Fe5Cu3 (R-3m)

This crystal was derived from Ni5Cu3 (R-3m) by replacing Ni by Fe.

PBEsol: plane-wave DFT (VASP), gave the structure

Computing times, on virtual CPUs of a shared Intel Xeon server
Method | k-points | One run
PBEsol (VASP) | 9×9×9 | not given
PBEsol+DMFT (w2dynamics) | 10×10×10 | 18 min on 16 CPUs
One run is the wall time to compute the 8-atom cell from scratch, at fixed geometry with those k-points, plus any analysis of its bands, orbitals and charges, which differs between methods. DMFT's k-points and times are for primitive cells, which can have fewer atoms, and one run covers its bands and all the iterations of its loop.

In a related crystal, the spin moment per atom still moved on a denser k-mesh. The anisotropy is the energy with the spins across an axis, as a mean over such directions, less that with them along it. Here that axis is the crystal's main axis of symmetry. It is the spin-orbit part alone, with no dipolar or shape energy, for a perfectly ordered crystal at 0 K, from the magnetic force theorem on a finer k-mesh than the one listed (in the first method, 16×16×16). In tests on 17 metals, PBEsol gave the measured sign for 16, but came within a factor of two for only 10. Bulk Fe5Cu3 was computed with parallel spins. At its relaxed geometry under PBEsol, one antiparallel start ends about 120 meV per magnetic atom higher, and no other order was tried.

data_Fe5Cu3
_symmetry_space_group_name_H-M 'R-3m'
_symmetry_Int_Tables_number 166
_cell_length_a 4.997
_cell_length_b 4.997
_cell_length_c 12.413
_cell_angle_alpha 90
_cell_angle_beta 90
_cell_angle_gamma 120
loop_
_atom_site_label
_atom_site_fract_x
_atom_site_fract_y
_atom_site_fract_z
Fe1 0 0 0
Fe2 0 0 0.5
Fe3 0 0.5 0.5
Cu1 0 0.5 0

In PBEsol it is unstable against its elements.

Property | PBEsol
Formation energy (eV/atom) | 0.166
Spin moment per atom (μB) | 1.47
Volume per atom (Å³) | 11.18
Magnetocrystalline anisotropy (positive for an easy axis), in meV/atom | 0.246
Magnetocrystalline anisotropy per volume (positive for an easy axis), in MJ/m³ | 3.52

It has no band gap in PBEsol, and the states at the Fermi level are mainly Fe d. LDA in the program GPAW has no result, as it didn't converge within the allowed steps. Dynamical mean-field theory (PBEsol+DMFT in w2dynamics; U = 9.4 eV and J = 0.98 eV on Cu d; U = 6.6 eV and J = 0.82 eV on Fe d) describes the paramagnet at 600 K. Such results depend on U and J. The paramagnet is a bad metal, in which d electrons of Fe scatter too strongly to form quasiparticles, so it has no mass enhancement. It has unscreened d moments of up to 2.2 μB.